Relaxed structures: MnPtS2

In MnPtS2, the spins of the Mn atoms were started parallel, alternating in sign from one plane of Mn to the next, or absent. Indices refer to the conventional cell of the ordered crystal (R-3m). The atoms, the lattice and the sizes of the moments relaxed in each state.

MnPtS2 (R-3m), spins ferromagnetic, relaxed in PBEsol (VASP):
{"group": "R-3m", "cell": {"a": 3.084, "c": 21.697}, "sites": [["Mn", "3a", 0, 0, 0], ["Pt", "3b", 0, 0, 0.5], ["S", "6c", 0, 0, 0.3962]]}

MnPtS2 (R-3m), spins alternating (0001) planes, relaxed in PBEsol (VASP):
{"group": "R-3m", "cell": {"a": 3.079, "c": 21.732}, "sites": [["Mn", "3a", 0, 0, 0], ["Pt", "3b", 0, 0, 0.5], ["S", "6c", 0, 0, 0.3962]]}

MnPtS2 (started in R-3m), spins alternating (11-20) planes, relaxed in PBEsol (VASP):
{"group": "C2/m", "cell": {"a": 5.367, "b": 3.082, "c": 7.453, "beta": 103.85}, "sites": [["Mn", "2a", 0, 0, 0], ["Pt", "2d", 0, 0.5, 0.5], ["S", "4i", 0.1043, 0.5, 0.811]]}

MnPtS2 (R-3m), no spin, relaxed in PBEsol (VASP):
{"group": "R-3m", "cell": {"a": 3.02, "c": 21.87}, "sites": [["Mn", "3a", 0, 0, 0], ["Pt", "3b", 0, 0, 0.5], ["S", "6c", 0, 0, 0.3969]]}
